Crystal record: PbSnSSe (R-3m)

The starting structure is that of PbSnS2 (R-3m), with 1/2 of the S replaced by Se in one ordered arrangement.

How was it computed?
The geometry is from r2SCAN (our DFT code, 500 eV cutoff) under symmetry constraints. Single-point runs followed with the hybrid HSE06 (our DFT code). Values from PBEsol (our DFT code) and the machine-learned potential MACE-MPA-0 follow a separate relaxation.

Computing times, on virtual CPUs of a shared AMD EPYC server
Method | k-points | One run
r2SCAN (our DFT code) | 7×7×7 | 63 s on 1 CPU
r2SCAN (VASP) | 7×7×7 | not given
PBEsol (our DFT code) | 7×7×7 | 46 s on 1 CPU
rSCAN (VASP) | 7×7×7 | not given
rMS-RPBEl (VASP) | 7×7×7 | not given
HSE06 (our DFT code) | 4×4×4 | 46 s on 2 CPUs
HISS (our DFT code) | 4×4×4 | 56 s on 2 CPUs
MACE-MPA-0 | n/a | under 1 s on 1 CPU
One run is the wall time to compute the 8-atom cell from scratch, at fixed geometry with those k-points, plus any analysis of its bands, orbitals and charges, which differs between methods. Semilocal runs correct the energies, forces and stresses of HSE06 (our DFT code) and HISS (our DFT code) for a coarse k-mesh, and a single run's time leaves them out.

Spin-orbit coupling is left out of the properties listed below, though the crystal holds Pb. The formation energy's elemental references include the S8 molecule. The HSE06 k-mesh is coarse, which can put its gap about 0.1 eV off.

Where are the atoms?
Trigonal, R-3m (No. 166, hexagonal axes), with a = 4.240 Å, c = 41.548 Å
S 6c (0, 0, 0.1252)
Se 6c (0, 0, 0.3780)
Sn 6c (0, 0, 0.2468)
Pb 3a (0, 0, 0), 3b (0, 0, 1/2)

Sn has 3 S at 2.93 and 3 Se at 3.00 Å.

What is known of its stability?
The polar vibrations of monochalcogenides of Ge, Sn or Pb are sensitive to the pseudopotential, the basis and, with a narrow gap or none, the k-mesh. Under one functional, two programs can differ on them by tens of cm⁻¹, and even on whether the cell is stable, so a difference between methods needn't come from the functional. At 0 K, PBEsol finds no imaginary vibration at the zone centre.

What does the calculation predict?
Property | r2SCAN | HSE06 | PBEsol | MACE-MPA-0
Band gap (eV) | 0.09 | 0.23 | 0.00 | n/a
Formation energy (eV/atom) | −0.541 | n/a | −0.500 | −0.485
Volume per atom (Å³) | 26.95 | n/a | 25.96 | 27.58
Bulk modulus (GPa) | n/a | n/a | 57 | 48
Shear modulus (GPa) | n/a | n/a | 32 | 22
Debye temperature from elasticity (K) | n/a | n/a | 240 | 200
Highest TO phonon at Γ (cm⁻¹) | n/a | n/a | 224 | 222

The r2SCAN gap is so narrow that the bands may be crossed or inverted.